Relaxed structures: InAl7N8

In InAl7N8, one N atom in 16 (site 5 of 8) was replaced by Si or As. All runs used one cell of 32 atoms, in which the atoms and the lattice relaxed.

InAl7N8 (Pm), relaxed in HSE06:
{"group": "Pm", "cell": {"a": 5.474, "b": 3.152, "c": 10.16, "beta": 90.02}, "sites": [["Al", "1a", 0.1656, 0, 0.997], ["Al", "1a", 0.168, 0, 0.5007], ["Al", "1a", 0.8365, 0, 0.7406], ["Al", "1a", 0.8373, 0, 0.2606], ["Al", "1b", 0.3295, 0.5, 0.7454], ["Al", "1b", 0.3296, 0.5, 0.2543], ["Al", "1b", 0.6644, 0.5, 0.4998], ["In", "1b", 0.6679, 0.5, 0.0021], ["N", "1a", 0.1653, 0, 0.1899], ["N", "1a", 0.1693, 0, 0.6855], ["N", "1a", 0.8355, 0, 0.4464], ["N", "1a", 0.8607, 0, 0.9237], ["N", "1b", 0.3093, 0.5, 0.9334], ["N", "1b", 0.3305, 0.5, 0.4412], ["N", "1b", 0.6633, 0.5, 0.6876], ["N", "1b", 0.6675, 0.5, 0.2118]]}

Si substituting for N (site 5 of 8) in InAl7N8 (Pm), 1 in 16, relaxed in r2SCAN:
32
Lattice="0 -6.4006 0 5.5808 3.2003 0.0052 0.0095 3.2003 10.4205" pbc="T T T"
Al 4.672 -1.6 0.029
Al 4.63 1.6 0.042
In 1.877 -3.252 0.071
In 1.877 0.051 0.071
N 3.885 -3.197 0.694
N 0.767 -1.6 0.719
N 3.885 -0.004 0.694
N 0.741 -4.8 0.876
Al 3.764 -3.202 2.58
Al 0.9 -1.6 2.584
Al 3.764 0.002 2.58
Al 0.9 -4.8 2.769
N 1.912 -3.147 3.133
N 1.912 -0.053 3.133
N 4.575 -1.6 3.208
N 4.651 1.6 3.254
Al 1.983 -3.027 5.027
Al 1.983 -0.174 5.027
Al 4.435 -1.6 5.074
Al 4.656 1.6 5.179
N 0.943 -1.6 5.759
N 3.723 -0.003 5.813
N 3.723 3.203 5.813
Si 0.927 1.6 5.883
Al 0.941 -1.6 7.726
Al 3.729 -0.01 7.793
Al 3.729 3.21 7.793
Al 0.901 1.6 8.122
N 1.884 -0.04 8.357
N 4.671 1.6 8.422
N 1.884 3.241 8.357
N 4.593 4.8 8.55

Si substituting for N (site 5 of 8) in InAl7N8 (Pm), 1 in 16, relaxed in PBEsol:
32
Lattice="0 -6.4063 0 5.5809 3.2031 0.0061 0.0112 3.2031 10.4291" pbc="T T T"
Al 4.672 -1.602 0.022
Al 4.625 1.602 0.039
In 1.879 -3.26 0.069
In 1.879 0.056 0.069
N 3.885 -3.198 0.693
N 0.772 -1.602 0.707
N 3.885 -0.005 0.693
N 0.741 -4.805 0.881
Al 3.764 -3.205 2.581
Al 0.902 -1.602 2.582
Al 3.764 0.002 2.581
Al 0.903 -4.805 2.78
N 1.913 -3.15 3.134
N 1.913 -0.054 3.134
N 4.576 -1.602 3.21
N 4.652 1.602 3.254
Al 1.985 -3.028 5.03
Al 1.985 -0.175 5.03
Al 4.436 -1.602 5.079
Al 4.658 1.602 5.184
N 0.942 -1.602 5.767
N 3.725 0 5.822
N 3.725 3.203 5.822
Si 0.931 1.602 5.902
Al 0.94 -1.602 7.731
Al 3.731 -0.009 7.798
Al 3.731 3.212 7.798
Al 0.9 1.602 8.148
N 1.884 -0.041 8.366
N 4.671 1.602 8.429
N 1.884 3.244 8.366
N 4.588 4.805 8.556

Si substituting for N (site 5 of 8) in InAl7N8 (Pm), 1 in 16, relaxed in HSE06:
32
Lattice="0 -6.394 0 5.5715 3.197 0.0054 0.0099 3.197 10.4044" pbc="T T T"
Al 4.666 -1.598 0.029
Al 4.622 1.598 0.044
In 1.875 -3.248 0.071
In 1.875 0.051 0.071
N 3.875 -3.193 0.692
N 0.771 -1.598 0.712
N 3.875 -0.004 0.692
N 0.746 -4.795 0.868
Al 3.758 -3.199 2.576
Al 0.898 -1.598 2.579
Al 3.758 0.002 2.576
Al 0.899 -4.795 2.759
N 1.908 -3.145 3.127
N 1.908 -0.052 3.127
N 4.569 -1.598 3.202
N 4.643 1.598 3.247
Al 1.98 -3.023 5.017
Al 1.98 -0.174 5.017
Al 4.429 -1.598 5.065
Al 4.648 1.598 5.172
N 0.942 -1.598 5.749
N 3.716 -0.003 5.803
N 3.716 3.2 5.803
Si 0.928 1.598 5.885
Al 0.94 -1.598 7.714
Al 3.722 -0.01 7.781
Al 3.722 3.207 7.781
Al 0.898 1.598 8.12
N 1.88 -0.041 8.351
N 4.662 1.598 8.408
N 1.88 3.238 8.351
N 4.583 4.795 8.539

As substituting for N (site 5 of 8) in InAl7N8 (Pm), 1 in 16, relaxed in r2SCAN:
32
Lattice="0 -6.4237 0 5.5943 3.2118 0.0076 0.0141 3.2118 10.3492" pbc="T T T"
Al 4.681 -1.606 0.027
Al 4.648 1.606 0.042
In 1.882 -3.256 0.071
In 1.882 0.045 0.071
N 3.895 -3.21 0.687
N 0.771 -1.606 0.72
N 3.895 -0.002 0.687
N 0.746 -4.818 0.85
Al 3.77 -3.213 2.579
Al 0.904 -1.606 2.589
Al 3.77 0.001 2.579
Al 0.901 -4.818 2.734
N 1.911 -3.166 3.131
N 1.911 -0.046 3.131
N 4.591 -1.606 3.196
N 4.66 1.606 3.237
Al 1.99 -3.029 5.035
Al 1.99 -0.183 5.035
Al 4.44 -1.606 5.067
Al 4.666 1.606 5.159
N 0.95 -1.606 5.722
N 3.73 -0.009 5.774
As 0.928 1.606 5.783
N 3.73 3.221 5.774
Al 0.946 -1.606 7.669
Al 3.745 -0.009 7.732
Al 3.745 3.221 7.732
Al 0.922 1.606 8.04
N 1.89 -0.033 8.283
N 1.89 3.245 8.283
N 4.685 1.606 8.361
N 4.63 4.818 8.468

As substituting for N (site 5 of 8) in InAl7N8 (Pm), 1 in 16, relaxed in PBEsol:
32
Lattice="0 -6.4312 0 5.5973 3.2156 0.0082 0.0153 3.2156 10.3544" pbc="T T T"
Al 4.682 -1.608 0.022
Al 4.646 1.608 0.039
In 1.884 -3.264 0.07
In 1.884 0.049 0.07
N 3.896 -3.213 0.684
N 0.775 -1.608 0.709
N 3.896 -0.003 0.684
N 0.747 -4.823 0.854
Al 3.772 -3.217 2.58
Al 0.906 -1.608 2.588
Al 3.772 0.002 2.58
Al 0.903 -4.823 2.745
N 1.913 -3.169 3.131
N 1.913 -0.046 3.131
N 4.594 -1.608 3.196
N 4.663 1.608 3.236
Al 1.994 -3.03 5.037
Al 1.994 -0.186 5.037
Al 4.441 -1.608 5.071
Al 4.669 1.608 5.162
N 0.948 -1.608 5.726
N 3.735 -0.006 5.779
As 0.931 1.608 5.796
N 3.735 3.221 5.779
Al 0.945 -1.608 7.674
Al 3.748 -0.009 7.736
Al 3.748 3.224 7.736
Al 0.921 1.608 8.061
N 1.892 -0.035 8.289
N 1.892 3.25 8.289
N 4.688 1.608 8.365
N 4.628 4.823 8.471

As substituting for N (site 5 of 8) in InAl7N8 (Pm), 1 in 16, relaxed in HSE06:
32
Lattice="0 -6.4191 0 5.5872 3.2096 0.0078 0.0145 3.2096 10.3291" pbc="T T T"
Al 4.676 -1.605 0.028
Al 4.642 1.605 0.044
In 1.88 -3.254 0.073
In 1.88 0.044 0.073
N 3.886 -3.207 0.683
N 0.775 -1.605 0.712
N 3.886 -0.002 0.683
N 0.751 -4.814 0.844
Al 3.766 -3.211 2.574
Al 0.903 -1.605 2.583
Al 3.766 0.001 2.574
Al 0.9 -4.814 2.728
N 1.908 -3.164 3.123
N 1.908 -0.046 3.123
N 4.586 -1.605 3.187
N 4.654 1.605 3.229
Al 1.988 -3.025 5.024
Al 1.988 -0.184 5.024
Al 4.433 -1.605 5.057
Al 4.66 1.605 5.149
N 0.949 -1.605 5.71
N 3.725 -0.009 5.761
As 0.927 1.605 5.776
N 3.725 3.219 5.761
Al 0.945 -1.605 7.655
Al 3.74 -0.009 7.718
Al 3.74 3.218 7.718
Al 0.92 1.605 8.033
N 1.888 -0.034 8.272
N 4.679 1.605 8.345
N 1.888 3.244 8.272
N 4.622 4.814 8.453
